Relaxed structures: YBiO4

In YBiO4, a fraction x of the Bi atoms was replaced by Ta. Every composition used one cell of 12 atoms with 2 of these sites, and the atoms and the lattice relaxed.

YBiO4 (I41/amd), relaxed in HSE06 (VASP):
{"group": "I4_1/amd", "origin": 2, "cell": {"a": 7.299, "c": 6.964}, "sites": [["Bi", "4a", 0, 0.25, 0.875], ["O", "16h", 0, 0.0612, 0.6715], ["Y", "4b", 0, 0.25, 0.375]]}

Y2TaBiO8 (I-4m2), relaxed in PBEsol (VASP):
{"group": "I-4m2", "cell": {"a": 7.275, "c": 6.783}, "sites": [["Bi", "2d", 0, 0.5, 0.75], ["O", "8i", 0, 0.1905, 0.3184], ["O", "8i", 0, 0.3069, 0.9584], ["Ta", "2b", 0, 0, 0.5], ["Y", "2a", 0, 0, 0], ["Y", "2c", 0, 0.5, 0.25]]}

Y2TaBiO8 (I-4m2), relaxed in r2SCAN (VASP):
{"group": "I-4m2", "cell": {"a": 7.294, "c": 6.832}, "sites": [["Bi", "2d", 0, 0.5, 0.75], ["O", "8i", 0, 0.1903, 0.3201], ["O", "8i", 0, 0.307, 0.9555], ["Ta", "2b", 0, 0, 0.5], ["Y", "2a", 0, 0, 0], ["Y", "2c", 0, 0.5, 0.25]]}

YTaO4 (I41/amd), relaxed in HSE06 (VASP):
{"group": "I4_1/amd", "origin": 2, "cell": {"a": 7.246, "c": 6.676}, "sites": [["O", "16h", 0, 0.057, 0.6952], ["Ta", "4a", 0, 0.25, 0.875], ["Y", "4b", 0, 0.25, 0.375]]}
